Relaxed structures: Sr2PbO4

In Sr2PbO4, every Sr atom was replaced by Ca or Ba. Each began in the structure of Sr2PbO4, and the atoms and the lattice relaxed within its symmetry.

Sr2PbO4 (Pbam), relaxed in r2SCAN (VASP):
{"group": "Pbam", "cell": {"a": 6.183, "b": 10.14, "c": 3.522}, "sites": [["O", "4g", 0.1328, 0.807, 0], ["O", "4h", 0.2248, 0.0511, 0.5], ["Pb", "2a", 0, 0, 0], ["Sr", "4h", 0.0746, 0.319, 0.5]]}

Sr2PbO4 (Pbam), relaxed in PBE (VASP):
{"group": "Pbam", "cell": {"a": 6.229, "b": 10.258, "c": 3.558}, "sites": [["O", "4g", 0.1331, 0.8061, 0], ["O", "4h", 0.2269, 0.0505, 0.5], ["Pb", "2a", 0, 0, 0], ["Sr", "4h", 0.075, 0.3189, 0.5]]}

Ba2PbO4 (Pbam), relaxed in r2SCAN (VASP):
{"group": "Pbam", "cell": {"a": 6.534, "b": 10.64, "c": 3.606}, "sites": [["Ba", "4h", 0.069, 0.3221, 0.5], ["O", "4g", 0.1277, 0.816, 0], ["O", "4h", 0.2098, 0.0525, 0.5], ["Pb", "2a", 0, 0, 0]]}

Ba2PbO4 (Pbam), held on the lattice of Sr2PbO4, relaxed in r2SCAN (VASP):
{"group": "Pbam", "cell": {"a": 6.183, "b": 10.14, "c": 3.522}, "sites": [["Ba", "4h", 0.0667, 0.3262, 0.5], ["O", "4g", 0.1312, 0.8114, 0], ["O", "4h", 0.2088, 0.0553, 0.5], ["Pb", "2a", 0, 0, 0]]}

Ba2PbO4 (Pbam), held on the lattice of Sr2PbO4, relaxed in PBE (VASP):
{"group": "Pbam", "cell": {"a": 6.229, "b": 10.258, "c": 3.558}, "sites": [["Ba", "4h", 0.0679, 0.3251, 0.5], ["O", "4g", 0.1308, 0.8106, 0], ["O", "4h", 0.2126, 0.0542, 0.5], ["Pb", "2a", 0, 0, 0]]}
